Computed properties of TlIn4I2Br3 (Imm2)

TlIn4I2Br3 was built from TlIn4I5 (Immm) by replacing 60% of the I by Br in an ordered pattern.

Structure relaxed by PBEsol in our DFT code. Relaxed separately: the hybrid HSE06 (our DFT code) and the machine-learned potential PET-MAD-S 1.6.

Computing times, on virtual CPUs of a shared Intel Xeon server
Method | k-points | One run
PBEsol (our DFT code) | 6×6×6 | 2.4 min on 2 CPUs
r2SCAN (our DFT code) | 6×6×6 | 3.1 min on 2 CPUs
DD-r2SCANH (our DFT code) | 3×3×3 | 3.1 min on 2 CPUs
HSE06 (our DFT code) | 4×4×4 | 6 min on 4 CPUs
PET-MAD-S 1.6 | n/a | under 1 s on 1 CPU
One run is the wall time to compute the 10-atom cell from scratch, at fixed geometry with those k-points, plus any analysis of its bands, orbitals and charges, which differs between methods. One run of DD-r2SCANH (our DFT code) leaves out the run for its permittivity. Semilocal runs correct the energies, forces and stresses of HSE06 (our DFT code) for a coarse k-mesh, and a single run's time leaves them out.

Spin-orbit coupling is left out of the properties listed below, though the crystal holds I and Tl. The formation energy's elemental references include the Br2 molecule and the I2 molecule. The HSE06 k-mesh is coarse, which can put its gap about 0.05 eV off.

Method | Band gap (eV) | Formation energy (eV/atom) | Volume per atom (Å³) | Harmonic-mean hole mass (m_e)
PBEsol | 0.82 | −0.658 | 36.49 | 0.24
HSE06 | 1.93 | −0.710 | 40.19 | n/a
PET-MAD-S 1.6 | n/a | −0.778 | 38.56 | n/a

In PBEsol the gap is direct; the valence edge is mainly In s, I p and Br p. GAM in the program VASP disagrees on the volume per atom, giving 44.04 Å³.

At 0 K, PBEsol finds a vibration that is very soft or unstable. Its PBEsol energy of mixing from TlIn4I5 and TlIn4Br5 in the Immm structure is +8 meV/atom.

{"space_group": "Imm2 (No. 44)", "abc_angstrom": [4.705, 6.653, 23.314], "angles": [90, 90, 90], "sites": [["In", "2a", 0, 0, 0.7962], ["In", "2a", 0, 0, 0.2009], ["In", "2a", 0, 0, 0.6024], ["In", "2a", 0, 0, 0.4102], ["Br", "2b", 0, 0.5, 0.0053], ["Br", "2b", 0, 0.5, 0.3932], ["I", "2b", 0.5, 0, 0.0965], ["Br", "2b", 0, 0.5, 0.1995], ["I", "2b", 0.5, 0, 0.3059], ["Tl", "2a", 0, 0, 0.9897]]}

Tl has 4 Br at 3.25 to 3.35 and 2 I at 3.42 Å.